Relaxed structures: PtAg3

A uniaxial stress strained PtAg3 along [111]. Positive strain is tensile. The atoms and the rest of the lattice relaxed, so that the only stress is the imposed one.

PtAg3 (Pm-3m), relaxed in HSEsol (our DFT code):
{"group": "Pm-3m", "cell": {"a": 4.015}, "sites": [["Ag", "3c", 0, 0.5, 0.5], ["Pt", "1a", 0, 0, 0]]}

PtAg3 (Pm-3m), +1% uniaxial strain along [111], relaxed in r2SCAN (our DFT code):
{"group": "R-3m", "cell": {"a": 5.712, "c": 7.087}, "sites": [["Ag", "9e", 0, 0.5, 0], ["Pt", "3a", 0, 0, 0]]}

PtAg3 (Pm-3m), +1% uniaxial strain along [111], relaxed in PBEsol (our DFT code):
{"group": "R-3m", "cell": {"a": 5.651, "c": 7.013}, "sites": [["Ag", "9e", 0, 0.5, 0], ["Pt", "3a", 0, 0, 0]]}

PtAg3 (Pm-3m), +1% uniaxial strain along [111], relaxed in AM05 (VASP):
{"group": "R-3m", "cell": {"a": 5.645, "c": 7.005}, "sites": [["Ag", "9e", 0, 0.5, 0], ["Pt", "3a", 0, 0, 0]]}

PtAg3 (Pm-3m), +1% uniaxial strain along [111], relaxed in MS-PBEl (VASP):
{"group": "R-3m", "cell": {"a": 5.685, "c": 7.054}, "sites": [["Ag", "9e", 0, 0.5, 0], ["Pt", "3a", 0, 0, 0]]}

PtAg3 (Pm-3m), +1% uniaxial strain along [111], relaxed in r2SCAN+SOC (our DFT code):
{"group": "R-3m", "cell": {"a": 5.708, "c": 7.082}, "sites": [["Ag", "9e", 0, 0.5, 0], ["Pt", "3a", 0, 0, 0]]}

PtAg3 (Pm-3m), +1% uniaxial strain along [111], relaxed in HSE06 (our DFT code):
{"group": "R-3m", "cell": {"a": 5.737, "c": 7.119}, "sites": [["Ag", "9e", 0, 0.5, 0], ["Pt", "3a", 0, 0, 0]]}

PtAg3 (Pm-3m), +1% uniaxial strain along [111], relaxed in HSEsol (our DFT code):
{"group": "R-3m", "cell": {"a": 5.66, "c": 7.023}, "sites": [["Ag", "9e", 0, 0.5, 0], ["Pt", "3a", 0, 0, 0]]}

PtAg3 (Pm-3m), +2% uniaxial strain along [111], relaxed in r2SCAN (our DFT code):
{"group": "R-3m", "cell": {"a": 5.696, "c": 7.157}, "sites": [["Ag", "9e", 0, 0.5, 0], ["Pt", "3a", 0, 0, 0]]}

PtAg3 (Pm-3m), +2% uniaxial strain along [111], relaxed in PBEsol (our DFT code):
{"group": "R-3m", "cell": {"a": 5.635, "c": 7.082}, "sites": [["Ag", "9e", 0, 0.5, 0], ["Pt", "3a", 0, 0, 0]]}

PtAg3 (Pm-3m), +2% uniaxial strain along [111], relaxed in AM05 (VASP):
{"group": "R-3m", "cell": {"a": 5.629, "c": 7.074}, "sites": [["Ag", "9e", 0, 0.5, 0], ["Pt", "3a", 0, 0, 0]]}

PtAg3 (Pm-3m), +2% uniaxial strain along [111], relaxed in MS-PBEl (VASP):
{"group": "R-3m", "cell": {"a": 5.669, "c": 7.124}, "sites": [["Ag", "9e", 0, 0.5, 0], ["Pt", "3a", 0, 0, 0]]}

PtAg3 (Pm-3m), +2% uniaxial strain along [111], relaxed in r2SCAN+SOC (our DFT code):
{"group": "R-3m", "cell": {"a": 5.692, "c": 7.152}, "sites": [["Ag", "9e", 0, 0.5, 0], ["Pt", "3a", 0, 0, 0]]}

PtAg3 (Pm-3m), +2% uniaxial strain along [111], relaxed in HSE06 (our DFT code):
{"group": "R-3m", "cell": {"a": 5.722, "c": 7.189}, "sites": [["Ag", "9e", 0, 0.5, 0], ["Pt", "3a", 0, 0, 0]]}

PtAg3 (Pm-3m), +2% uniaxial strain along [111], relaxed in HSEsol (our DFT code):
{"group": "R-3m", "cell": {"a": 5.644, "c": 7.092}, "sites": [["Ag", "9e", 0, 0.5, 0], ["Pt", "3a", 0, 0, 0]]}

PtAg3 (Pm-3m), +3% uniaxial strain along [111], relaxed in r2SCAN (our DFT code):
{"group": "R-3m", "cell": {"a": 5.681, "c": 7.227}, "sites": [["Ag", "9e", 0, 0.5, 0], ["Pt", "3a", 0, 0, 0]]}

PtAg3 (Pm-3m), +3% uniaxial strain along [111], relaxed in PBEsol (our DFT code):
{"group": "R-3m", "cell": {"a": 5.62, "c": 7.152}, "sites": [["Ag", "9e", 0, 0.5, 0], ["Pt", "3a", 0, 0, 0]]}

PtAg3 (Pm-3m), +3% uniaxial strain along [111], relaxed in AM05 (VASP):
{"group": "R-3m", "cell": {"a": 5.615, "c": 7.144}, "sites": [["Ag", "9e", 0, 0.5, 0], ["Pt", "3a", 0, 0, 0]]}

PtAg3 (Pm-3m), +3% uniaxial strain along [111], relaxed in MS-PBEl (VASP):
{"group": "R-3m", "cell": {"a": 5.654, "c": 7.194}, "sites": [["Ag", "9e", 0, 0.5, 0], ["Pt", "3a", 0, 0, 0]]}

PtAg3 (Pm-3m), +3% uniaxial strain along [111], relaxed in r2SCAN+SOC (our DFT code):
{"group": "R-3m", "cell": {"a": 5.677, "c": 7.222}, "sites": [["Ag", "9e", 0, 0.5, 0], ["Pt", "3a", 0, 0, 0]]}

PtAg3 (Pm-3m), +3% uniaxial strain along [111], relaxed in HSE06 (our DFT code):
{"group": "R-3m", "cell": {"a": 5.708, "c": 7.259}, "sites": [["Ag", "9e", 0, 0.5, 0], ["Pt", "3a", 0, 0, 0]]}

PtAg3 (Pm-3m), +3% uniaxial strain along [111], relaxed in HSEsol (our DFT code):
{"group": "R-3m", "cell": {"a": 5.629, "c": 7.162}, "sites": [["Ag", "9e", 0, 0.5, 0], ["Pt", "3a", 0, 0, 0]]}

PtAg3 (Pm-3m), +3% uniaxial strain along [111], other dimensions held, relaxed in r2SCAN (our DFT code):
{"group": "R-3m", "cell": {"a": 5.729, "c": 7.227}, "sites": [["Ag", "9e", 0, 0.5, 0], ["Pt", "3a", 0, 0, 0]]}

PtAg3 (Pm-3m), +3% uniaxial strain along [111], other dimensions held, relaxed in PBEsol (our DFT code):
{"group": "R-3m", "cell": {"a": 5.669, "c": 7.152}, "sites": [["Ag", "9e", 0, 0.5, 0], ["Pt", "3a", 0, 0, 0]]}

PtAg3 (Pm-3m), +3% uniaxial strain along [111], other dimensions held, relaxed in AM05 (VASP):
{"group": "R-3m", "cell": {"a": 5.663, "c": 7.144}, "sites": [["Ag", "9e", 0, 0.5, 0], ["Pt", "3a", 0, 0, 0]]}

PtAg3 (Pm-3m), +3% uniaxial strain along [111], other dimensions held, relaxed in MS-PBEl (VASP):
{"group": "R-3m", "cell": {"a": 5.703, "c": 7.194}, "sites": [["Ag", "9e", 0, 0.5, 0], ["Pt", "3a", 0, 0, 0]]}

PtAg3 (Pm-3m), +3% uniaxial strain along [111], other dimensions held, relaxed in r2SCAN+SOC (our DFT code):
{"group": "R-3m", "cell": {"a": 5.725, "c": 7.222}, "sites": [["Ag", "9e", 0, 0.5, 0], ["Pt", "3a", 0, 0, 0]]}

PtAg3 (Pm-3m), +3% uniaxial strain along [111], other dimensions held, relaxed in HSE06 (our DFT code):
{"group": "R-3m", "cell": {"a": 5.755, "c": 7.259}, "sites": [["Ag", "9e", 0, 0.5, 0], ["Pt", "3a", 0, 0, 0]]}

PtAg3 (Pm-3m), +3% uniaxial strain along [111], other dimensions held, relaxed in HSEsol (our DFT code):
{"group": "R-3m", "cell": {"a": 5.677, "c": 7.162}, "sites": [["Ag", "9e", 0, 0.5, 0], ["Pt", "3a", 0, 0, 0]]}
